Relaxed structures: Sc5In3N8

One point defect at a time was put into Sc5In3N8: Sc vacancy (site 3 of 3); Li interstitial. The perfect cell has 32 atoms. Its lattice was held, and the atoms relaxed.

Sc5In3N8 (Amm2), relaxed in r2SCAN (VASP):
{"group": "Amm2", "cell": {"a": 3.241, "b": 12.883, "c": 9.141}, "sites": [["In", "2a", 0, 0, 0.997], ["In", "4e", 0.5, 0.128, 0.2519], ["N", "2a", 0, 0, 0.2494], ["N", "2a", 0, 0, 0.7432], ["N", "4d", 0, 0.2442, 0.7508], ["N", "4e", 0.5, 0.1247, 0.506], ["N", "4e", 0.5, 0.1301, 0.9961], ["Sc", "2a", 0, 0, 0.5019], ["Sc", "4d", 0, 0.2497, 0.0005], ["Sc", "4e", 0.5, 0.1247, 0.7489]]}

Sc5In3N8 (Amm2), relaxed in PBEsol (VASP):
{"group": "Amm2", "cell": {"a": 3.223, "b": 12.8, "c": 9.087}, "sites": [["In", "2a", 0, 0, 0.9964], ["In", "4e", 0.5, 0.1285, 0.2522], ["N", "2a", 0, 0, 0.249], ["N", "2a", 0, 0, 0.7423], ["N", "4d", 0, 0.2433, 0.7509], ["N", "4e", 0.5, 0.1246, 0.5069], ["N", "4e", 0.5, 0.131, 0.9955], ["Sc", "2a", 0, 0, 0.5023], ["Sc", "4d", 0, 0.2498, 0.0006], ["Sc", "4e", 0.5, 0.1246, 0.7489]]}

A neutral Sc vacancy (site 3 of 3) in Sc5In3N8 (Amm2), 32-atom cell, spin-polarized, relaxed in r2SCAN (VASP):
{"group": "Imm2", "cell": {"a": 6.482, "b": 12.883, "c": 9.141}, "sites": [["In", "2a", 0, 0, 0.9963], ["In", "2b", 0, 0.5, 0.4972], ["In", "8e", 0.247, 0.126, 0.2594], ["N", "2a", 0, 0, 0.2325], ["N", "2a", 0, 0, 0.7571], ["N", "2b", 0, 0.5, 0.2401], ["N", "2b", 0, 0.5, 0.7525], ["N", "4d", 0, 0.2423, 0.7476], ["N", "4d", 0, 0.2537, 0.2525], ["N", "8e", 0.2335, 0.3658, 0.0068], ["N", "8e", 0.2459, 0.3718, 0.4958], ["Sc", "2b", 0, 0.5, 0.0004], ["Sc", "4d", 0, 0.245, 0.4997], ["Sc", "4d", 0, 0.2463, 0.0015], ["Sc", "8e", 0.2474, 0.1233, 0.7427]]}

A neutral Sc vacancy (site 3 of 3) in Sc5In3N8 (Amm2), 32-atom cell, spin-polarized, relaxed in PBEsol (VASP) (doubtful):
{"group": "Imm2", "cell": {"a": 6.446, "b": 12.8, "c": 9.087}, "sites": [["In", "2a", 0, 0, 0.0051], ["In", "2b", 0, 0.5, 0.5033], ["In", "8e", 0.2466, 0.1265, 0.7409], ["N", "2a", 0, 0, 0.2433], ["N", "2a", 0, 0, 0.7683], ["N", "2b", 0, 0.5, 0.248], ["N", "2b", 0, 0.5, 0.7606], ["N", "4d", 0, 0.2409, 0.252], ["N", "4d", 0, 0.2551, 0.7477], ["N", "8e", 0.2328, 0.3661, 0.9924], ["N", "8e", 0.2444, 0.3696, 0.5044], ["Sc", "2b", 0, 0.5, 0.9996], ["Sc", "4d", 0, 0.245, 0.5004], ["Sc", "4d", 0, 0.2465, 0.9982], ["Sc", "8e", 0.2462, 0.1226, 0.2566]]}

A neutral Li interstitial in Sc5In3N8 (Amm2), 32-atom cell, relaxed in r2SCAN (VASP):
{"group": "Imm2", "cell": {"a": 6.482, "b": 12.883, "c": 9.141}, "sites": [["In", "4c", 0.2493, 0.5, 0.7496], ["In", "4d", 0, 0.126, 0.5021], ["In", "4d", 0, 0.3569, 0.9818], ["Li", "2b", 0, 0.5, 0.1197], ["N", "4c", 0.2438, 0.5, 0.0013], ["N", "4c", 0.2486, 0, 0.9985], ["N", "4d", 0, 0.1246, 0.759], ["N", "4d", 0, 0.13, 0.2485], ["N", "4d", 0, 0.3693, 0.7418], ["N", "4d", 0, 0.3779, 0.2513], ["N", "8e", 0.2467, 0.2568, 0.4994], ["Sc", "4c", 0.2319, 0, 0.7685], ["Sc", "4d", 0, 0.1234, 0.0064], ["Sc", "4d", 0, 0.3755, 0.5003], ["Sc", "8e", 0.2464, 0.255, 0.2475]]}

A neutral Li interstitial in Sc5In3N8 (Amm2), 32-atom cell, relaxed in PBEsol (VASP):
{"group": "Imm2", "cell": {"a": 6.446, "b": 12.8, "c": 9.087}, "sites": [["In", "4c", 0.2495, 0.5, 0.7507], ["In", "4d", 0, 0.1264, 0.9974], ["In", "4d", 0, 0.3559, 0.5185], ["Li", "2b", 0, 0.5, 0.3814], ["N", "4c", 0.2438, 0.5, 0.4989], ["N", "4c", 0.2486, 0, 0.502], ["N", "4d", 0, 0.1245, 0.7398], ["N", "4d", 0, 0.1309, 0.2517], ["N", "4d", 0, 0.3684, 0.7591], ["N", "4d", 0, 0.3781, 0.2481], ["N", "8e", 0.2464, 0.2578, 0.0005], ["Sc", "4c", 0.2324, 0, 0.731], ["Sc", "4d", 0, 0.1232, 0.4936], ["Sc", "4d", 0, 0.3756, 0.9996], ["Sc", "8e", 0.2464, 0.2552, 0.2525]]}
